Relaxed structures: SnC

The amount of Ga in SnC was varied, by putting it in place of one Sn atom (site 5 of 7) in cells of 42 and 14 atoms. In each cell the atoms and the lattice relaxed.

SnC (R3m), relaxed in PBEsol (VASP):
{"group": "R3m", "cell": {"a": 3.558, "c": 61.043}, "sites": [["C", "3a", 0, 0, 0.0357], ["C", "3a", 0, 0, 0.2262], ["C", "3a", 0, 0, 0.3214], ["C", "3a", 0, 0, 0.4643], ["C", "3a", 0, 0, 0.6072], ["C", "3a", 0, 0, 0.75], ["C", "3a", 0, 0, 0.8452], ["Sn", "3a", 0, 0, 0.1905], ["Sn", "3a", 0, 0, 0.2857], ["Sn", "3a", 0, 0, 0.4286], ["Sn", "3a", 0, 0, 0.5714], ["Sn", "3a", 0, 0, 0.7143], ["Sn", "3a", 0, 0, 0.8095], ["Sn", "3a", 0, 0, 0]]}

Ga substituting for Sn (site 5 of 7) in SnC (R3m), 4.76% Ga, relaxed in PBEsol (VASP):
42
Lattice="-0.0007 6.1418 -0.0013 -5.3193 -3.0703 -0.0013 -1.766 1.0196 20.2545" pbc="T T T"
Sn -5.3 3.084 0.05
Sn -3.547 -0.024 0.051
Sn -1.795 3.084 0.051
C -5.32 1.024 0.726
C -1.774 1.024 0.727
C -3.547 4.095 0.821
Sn -5.318 1.023 2.906
Sn -1.771 1.023 2.907
Ga -3.545 4.094 2.888
C -5.24 -1.069 3.557
C -3.544 2.135 3.558
C -1.848 5.072 3.558
Sn -5.302 -1.033 5.73
Sn -3.544 2.063 5.73
Sn -1.786 5.108 5.73
C -5.317 1.023 6.472
C -1.771 1.022 6.473
C -3.544 4.094 6.505
Sn -5.316 1.022 8.647
Sn -1.769 1.021 8.648
Sn -3.543 4.093 8.666
C -3.542 0.001 9.39
C -5.319 3.068 9.389
C -1.767 3.067 9.39
Sn -3.543 0 11.567
Sn -5.317 3.068 11.566
Sn -1.768 3.068 11.567
C -5.315 -1.026 12.295
C -3.543 2.047 12.293
C -1.771 5.116 12.293
Sn -5.315 -1.026 14.481
Sn -3.542 2.045 14.479
Sn -1.769 5.115 14.479
C -3.541 -0.002 15.207
C -5.315 3.068 15.205
C -1.769 3.069 15.207
Sn -3.54 -0.002 17.393
Sn -5.315 3.067 17.391
Sn -1.77 3.069 17.393
C -5.315 1.018 18.109
C -1.765 1.023 18.11
C -3.545 4.094 18.109

Ga substituting for Sn (site 5 of 7) in SnC (R3m), 14.3% Ga, relaxed in PBEsol (VASP):
14
Lattice="-1.7622 3.0522 0 1.7622 3.0522 0 -1.7622 -1.0174 -20.1334" pbc="T T T"
Sn 0 2.035 -20.003
C -1.762 3.052 -19.304
Ga -1.762 3.052 -17.278
C -1.762 1.017 -16.678
Sn -1.762 1.017 -14.522
C -1.762 3.052 -13.73
Sn -1.762 3.052 -11.569
C 0 2.035 -10.817
Sn 0 2.035 -8.645
C 0 4.07 -7.905
Sn 0 4.07 -5.723
C 0 2.035 -4.986
Sn 0 2.035 -2.799
C -1.762 3.052 -2.075
